Relaxed structures: CoNi3Ge2Si2

A uniaxial stress strained CoNi3Ge2Si2 along [001]. Positive strain is tensile. The atoms and the rest of the lattice relaxed, so that the only stress is the imposed one.

CoNi3Ge2Si2 (P4mm), -1.6% uniaxial strain along [001], relaxed in PBEsol (GPAW):
{"group": "P4mm", "cell": {"a": 4.511, "c": 4.685}, "sites": [["Co", "1a", 0, 0, 0.6601], ["Ge", "2c", 0, 0.5, 0.839], ["Ni", "1b", 0.5, 0.5, 0.6506], ["Ni", "2c", 0, 0.5, 0.3403], ["Si", "1a", 0, 0, 0.166], ["Si", "1b", 0.5, 0.5, 0.1646]]}

CoNi3Ge2Si2 (P4mm), -0.8% uniaxial strain along [001], relaxed in PBEsol (GPAW):
{"group": "P4mm", "cell": {"a": 4.499, "c": 4.723}, "sites": [["Co", "1a", 0, 0, 0.6608], ["Ge", "2c", 0, 0.5, 0.8387], ["Ni", "1b", 0.5, 0.5, 0.6507], ["Ni", "2c", 0, 0.5, 0.3395], ["Si", "1a", 0, 0, 0.1667], ["Si", "1b", 0.5, 0.5, 0.1654]]}

CoNi3Ge2Si2 (P4mm), +0.8% uniaxial strain along [001], relaxed in PBEsol (GPAW):
{"group": "P4mm", "cell": {"a": 4.476, "c": 4.799}, "sites": [["Co", "1a", 0, 0, 0.6619], ["Ge", "2c", 0, 0.5, 0.8381], ["Ni", "1b", 0.5, 0.5, 0.6505], ["Ni", "2c", 0, 0.5, 0.3383], ["Si", "1a", 0, 0, 0.1678], ["Si", "1b", 0.5, 0.5, 0.1671]]}

CoNi3Ge2Si2 (P4mm), +1.6% uniaxial strain along [001], relaxed in PBEsol (GPAW):
{"group": "P4mm", "cell": {"a": 4.465, "c": 4.837}, "sites": [["Co", "1a", 0, 0, 0.6624], ["Ge", "2c", 0, 0.5, 0.8378], ["Ni", "1b", 0.5, 0.5, 0.6504], ["Ni", "2c", 0, 0.5, 0.3377], ["Si", "1a", 0, 0, 0.1684], ["Si", "1b", 0.5, 0.5, 0.1679]]}

CoNi3Ge2Si2 (P4mm), +1.6% uniaxial strain along [001], other dimensions held, relaxed in PBEsol (GPAW):
{"group": "P4mm", "cell": {"a": 4.487, "c": 4.837}, "sites": [["Co", "1a", 0, 0, 0.6628], ["Ge", "2c", 0, 0.5, 0.8375], ["Ni", "1b", 0.5, 0.5, 0.6508], ["Ni", "2c", 0, 0.5, 0.3374], ["Si", "1a", 0, 0, 0.1686], ["Si", "1b", 0.5, 0.5, 0.168]]}
